Bi3SbTe2 (C2/c)

The starting structure is a calculated one from the Alexandria database (agm003435322).

Method
The DFT code relaxed the cell in PBEsol, with the DFT code's soft PAW datasets, plane waves to 420 eV, Gaussian smearing of 0.1 eV. That geometry also served for the hybrid HSE06. A copy was also relaxed with the machine-learned potential SevenNet-0 and r2SCAN.

Computing times, on virtual CPUs of a shared AMD EPYC server
Method | k-points | One run
PBEsol | 5×5×5 | 83 s on 1 CPU
r2SCAN | 5×5×5 | 52 s on 2 CPUs
HSE06 | 5×5×5 | 66 s on 12 CPUs
SevenNet-0 | n/a | under 1 s on 1 CPU
One run is the wall time to compute the 12-atom cell from scratch, at fixed geometry with those k-points, plus any analysis of its bands, orbitals and charges, which differs between methods.

PBEsol: This metal's shear constants change too much with the k-mesh or smearing to give. HSE06 tends to make a metal's bands too wide and its moments too large, so a GGA is often nearer to measurement. The density of states is a broadened average over interpolated bands, and can be 20% or more from the value at the Fermi level itself.

Properties
Property | PBEsol | HSE06 | SevenNet-0 | r2SCAN
Formation energy (eV/atom) | −0.059 | n/a | −0.092 | −0.039
Volume per atom (Å³) | 31.94 | n/a | 34.02 | 33.27
Bulk modulus (GPa) | 52 | n/a | 43 | n/a
Density of states within 0.4 eV of E_F (states/eV per atom) | 0.59 | 0.53 | n/a | 0.62
Highest phonon at Γ (cm⁻¹) | 117 | n/a | 103 | 118

It has no band gap in PBEsol, and the states at the Fermi level are mainly Bi p. It has none in HSE06 either.

Stability
At 0 K, SevenNet-0 finds it unstable, with imaginary vibration at the zone centre (down to 43i cm⁻¹).

Structure
The crystal is monoclinic (C2/c). Its primitive cell in POSCAR format:
Bi3SbTe2
1.0
4.0609 -6.9561 0.0401
4.0609 6.9561 0.0401
-2.7012 0 6.7582
Sb Te Bi
2 4 6
Direct
0.0841 0.9159 0.25
0.9159 0.0841 0.75
0.7503 0.2497 0.25
0.2497 0.7503 0.75
0.4167 0.5833 0.25
0.5833 0.4167 0.75
0 0.5 0
0.5 0 0.5
0.1597 0.3191 0.4977
0.8403 0.6809 0.5023
0.6809 0.8403 0.0023
0.3191 0.1597 0.9977